Crystal record: Ag3Cu2NiIn2 (R3m)

Ag3Cu2NiIn2 was built from Ag3Cu2NiSn2 (R3m; itself made from Cu3Sn by substitution) by replacing Sn by In.

How was it computed?
The geometry is from r2SCAN (VASP, 500 eV cutoff) under symmetry constraints. Values from PBEsol (VASP) and the machine-learned potential SevenNet-l3i5 follow a separate relaxation.

Computing times, on virtual CPUs of a shared Intel Xeon server
Method | k-points | One run
r2SCAN (VASP) | 11×11×11 | 4 min on 16 CPUs
PBEsol (VASP) | 11×11×11 | 2.3 min on 4 CPUs
r2SCAN (VASP, second run) | 11×11×11 | 6.1 min on 12 CPUs
SevenNet-l3i5 | n/a | under 1 s on 1 CPU
One run is the wall time to compute the 8-atom cell from scratch, at fixed geometry with those k-points, plus any analysis of its bands, orbitals and charges, which differs between methods.

A machine-learned potential finds that this structure, once disturbed, distorts and gains at least 33 meV per atom. The properties listed below are for a state with no moment on Ni. The density of states is a broadened average over interpolated bands, and can be 20% or more from the value at the Fermi level itself.

Where are the atoms?
Trigonal, R3m (No. 160, hexagonal axes), with a = 4.472 Å, c = 22.150 Å
Ni 3a (0, 0, 0.3722)
Cu 3a (0, 0, 0.7496), 3a (0, 0, 0.1277)
Ag 3a (0, 0, 0.2501), 3a (0, 0, 0.6285), 3a (0, 0, 0.8724)
In 3a (0, 0, 0.0118), 3a (0, 0, 0.4876)

What does the calculation predict?
Method | Formation energy (eV/atom) | Volume per atom (Å³) | Density of states at E_F (states/eV per atom)
r2SCAN | 0.034 | 15.98 | 0.29
PBEsol | 0.017 | 15.58 | 0.30
SevenNet-l3i5 | 0.032 | 16.61 | n/a

It has no band gap in r2SCAN.

What is known of its stability?
At 0 K, SevenNet-l3i5 finds a vibration that is very soft or unstable. In r2SCAN it is unstable against its elements.